Crystal record: Rb3K2AgSb2 (R-3m)

The starting structure is a calculated one from the Open Quantum Materials Database.

Method
HSE06: hybrid DFT (our DFT code), gave the structure
r2SCAN: meta-GGA DFT (our DFT code), relaxed for itself
r2SCAN+SOC: meta-GGA DFT (our DFT code), relaxed for itself

Computing times, on virtual CPUs of a shared AMD EPYC server
Method | k-points | One run
HSE06 (our DFT code) | 5×5×5 | 81 s on 6 CPUs
r2SCAN (our DFT code) | 5×5×5 | 60 s on 1 CPU
mBEEF (VASP) | 5×5×5 | not given
r2SCAN+SOC (our DFT code) | 5×5×5 | 78 s on 2 CPUs
revPBE0 (our DFT code) | 3×3×3 | 58 s on 2 CPUs
One run is the wall time to compute the 8-atom cell from scratch, at fixed geometry with those k-points, plus any analysis of its bands, orbitals and charges, which differs between methods. Semilocal runs correct the energies, forces and stresses of revPBE0 (our DFT code) for a coarse k-mesh, and a single run's time leaves them out.

Structure
The crystal is trigonal (R-3m). Its primitive cell in fractional coordinates:
a, b, c = 6.13, 6.13, 10.45 Å; α, β, γ = 107.06°, 90°, 120°
K 0.716 0.432 0.148
K 0.284 0.568 0.852
Rb 0 0 0
Rb 0.8684 0.7367 0.6051
Rb 0.1316 0.2633 0.3949
Ag 0.5 0 0.5
Sb 0.5913 0.1827 0.774
Sb 0.4087 0.8173 0.226

Properties
Band gap (eV): HSE06 gives 1.29, r2SCAN gives 1.25, r2SCAN+SOC gives 1.11
Formation energy (eV/atom): HSE06 gives −0.457, r2SCAN gives −0.533, r2SCAN+SOC gives −0.533
Volume per atom (Å³): HSE06 gives 39.99, r2SCAN gives 39.33, r2SCAN+SOC gives 39.32
Harmonic-mean electron mass (m_e): r2SCAN gives 0.198, r2SCAN+SOC gives 0.197
Harmonic-mean hole mass (m_e): r2SCAN+SOC gives 0.96

In HSE06 the gap is indirect. revPBE0 typically makes a semiconductor's gap 0.6 eV too wide. The hybrid revPBE0 in our DFT code disagrees on the band gap, giving 1.88 eV. The machine-learned potential PET-OMAD-S+D3(BJ) disagrees on the volume per atom, giving 35.01 Å³.

Stability
At 0 K, HSE06 finds no imaginary vibration at the zone centre.